Relaxed structures: Cu3BS4

In Cu3BS4, every B atom was replaced by C or N. Each began in the structure of Cu3BS4, and the atoms and the lattice relaxed within its symmetry.

Cu3BS4 (I-42m), relaxed in PBEsol (our DFT code):
{"group": "I-42m", "cell": {"a": 4.968, "c": 9.919}, "sites": [["B", "2b", 0, 0, 0.5], ["Cu", "2a", 0, 0, 0], ["Cu", "4d", 0, 0.5, 0.25], ["S", "8i", 0.2224, 0.2224, 0.613]]}

Cu3BS4 (I-42m), relaxed in BEEF-vdW (VASP):
{"group": "I-42m", "cell": {"a": 5.091, "c": 10.109}, "sites": [["B", "2b", 0, 0, 0.5], ["Cu", "2a", 0, 0, 0], ["Cu", "4d", 0, 0.5, 0.25], ["S", "8i", 0.2187, 0.2187, 0.6116]]}

Cu3BS4 (I-42m), relaxed in r2SCAN+D3(BJ) (our DFT code):
{"group": "I-42m", "cell": {"a": 4.988, "c": 9.913}, "sites": [["B", "2b", 0, 0, 0.5], ["Cu", "2a", 0, 0, 0], ["Cu", "4d", 0, 0.5, 0.25], ["S", "8i", 0.2218, 0.2218, 0.6129]]}

Cu3BS4 (I-42m), relaxed in HSE06 (our DFT code):
{"group": "I-42m", "cell": {"a": 5.039, "c": 10.0}, "sites": [["B", "2b", 0, 0, 0.5], ["Cu", "2a", 0, 0, 0], ["Cu", "4d", 0, 0.5, 0.25], ["S", "8i", 0.2192, 0.2192, 0.6113]]}

Cu3CS4 (I-42m), relaxed in PBEsol (our DFT code):
{"group": "I-42m", "cell": {"a": 4.973, "c": 9.674}, "sites": [["C", "2b", 0, 0, 0.5], ["Cu", "2a", 0, 0, 0], ["Cu", "4d", 0, 0.5, 0.25], ["S", "8i", 0.214, 0.214, 0.6117]]}

Cu3CS4 (I-42m), relaxed in BEEF-vdW (VASP):
{"group": "I-42m", "cell": {"a": 5.109, "c": 9.861}, "sites": [["C", "2b", 0, 0, 0.5], ["Cu", "2a", 0, 0, 0], ["Cu", "4d", 0, 0.5, 0.25], ["S", "8i", 0.2098, 0.2098, 0.6102]]}

Cu3CS4 (I-42m), relaxed in r2SCAN+D3(BJ) (our DFT code):
{"group": "I-42m", "cell": {"a": 4.997, "c": 9.665}, "sites": [["C", "2b", 0, 0, 0.5], ["Cu", "2a", 0, 0, 0], ["Cu", "4d", 0, 0.5, 0.25], ["S", "8i", 0.2132, 0.2132, 0.6117]]}

Cu3CS4 (I-42m), relaxed in HSE06 (our DFT code):
{"group": "I-42m", "cell": {"a": 5.068, "c": 9.705}, "sites": [["C", "2b", 0, 0, 0.5], ["Cu", "2a", 0, 0, 0], ["Cu", "4d", 0, 0.5, 0.25], ["S", "8i", 0.2086, 0.2086, 0.6103]]}

Cu3NS4 (I-42m), unstable to distortion according to a learned potential, relaxed in PBEsol (our DFT code):
{"group": "I-42m", "cell": {"a": 5.02, "c": 9.667}, "sites": [["Cu", "2a", 0, 0, 0], ["Cu", "4d", 0, 0.5, 0.25], ["N", "2b", 0, 0, 0.5], ["S", "8i", 0.2195, 0.2195, 0.6156]]}

Cu3NS4 (I-42m), unstable to distortion according to a learned potential, relaxed in BEEF-vdW (VASP):
{"group": "I-42m", "cell": {"a": 5.166, "c": 9.863}, "sites": [["Cu", "2a", 0, 0, 0], ["Cu", "4d", 0, 0.5, 0.25], ["N", "2b", 0, 0, 0.5], ["S", "8i", 0.2162, 0.2162, 0.6146]]}

Cu3NS4 (I-42m), unstable to distortion according to a learned potential, relaxed in r2SCAN+D3(BJ) (our DFT code):
{"group": "I-42m", "cell": {"a": 5.038, "c": 9.657}, "sites": [["Cu", "2a", 0, 0, 0], ["Cu", "4d", 0, 0.5, 0.25], ["N", "2b", 0, 0, 0.5], ["S", "8i", 0.2179, 0.2179, 0.6154]]}

Cu3NS4 (I-42m), unstable to distortion according to a learned potential, relaxed in HSE06 (our DFT code):
{"group": "I-42m", "cell": {"a": 5.159, "c": 9.445}, "sites": [["Cu", "2a", 0, 0, 0], ["Cu", "4d", 0, 0.5, 0.25], ["N", "2b", 0, 0, 0.5], ["S", "8i", 0.2067, 0.2067, 0.6132]]}

Cu3NS4 (I-42m), held on the lattice of Cu3BS4, relaxed in r2SCAN (our DFT code):
{"group": "I-42m", "cell": {"a": 5.016, "c": 9.968}, "sites": [["Cu", "2a", 0, 0, 0], ["Cu", "4d", 0, 0.5, 0.25], ["N", "2b", 0, 0, 0.5], ["S", "8i", 0.2192, 0.2192, 0.615]]}

Cu3NS4 (I-42m), held on the lattice of Cu3BS4, relaxed in PBEsol (our DFT code):
{"group": "I-42m", "cell": {"a": 4.968, "c": 9.919}, "sites": [["Cu", "2a", 0, 0, 0], ["Cu", "4d", 0, 0.5, 0.25], ["N", "2b", 0, 0, 0.5], ["S", "8i", 0.2205, 0.2205, 0.6152]]}

Cu3NS4 (I-42m), held on the lattice of Cu3BS4, relaxed in BEEF-vdW (VASP):
{"group": "I-42m", "cell": {"a": 5.092, "c": 10.105}, "sites": [["Cu", "2a", 0, 0, 0], ["Cu", "4d", 0, 0.5, 0.25], ["N", "2b", 0, 0, 0.5], ["S", "8i", 0.2175, 0.2175, 0.6141]]}

Cu3NS4 (I-42m), held on the lattice of Cu3BS4, relaxed in r2SCAN+D3(BJ) (our DFT code):
{"group": "I-42m", "cell": {"a": 4.988, "c": 9.914}, "sites": [["Cu", "2a", 0, 0, 0], ["Cu", "4d", 0, 0.5, 0.25], ["N", "2b", 0, 0, 0.5], ["S", "8i", 0.2191, 0.2191, 0.6149]]}

Cu3NS4 (I-42m), held on the lattice of Cu3BS4, relaxed in HSE06 (our DFT code):
{"group": "I-42m", "cell": {"a": 5.04, "c": 9.999}, "sites": [["Cu", "2a", 0, 0, 0], ["Cu", "4d", 0, 0.5, 0.25], ["N", "2b", 0, 0, 0.5], ["S", "8i", 0.2092, 0.2092, 0.6112]]}
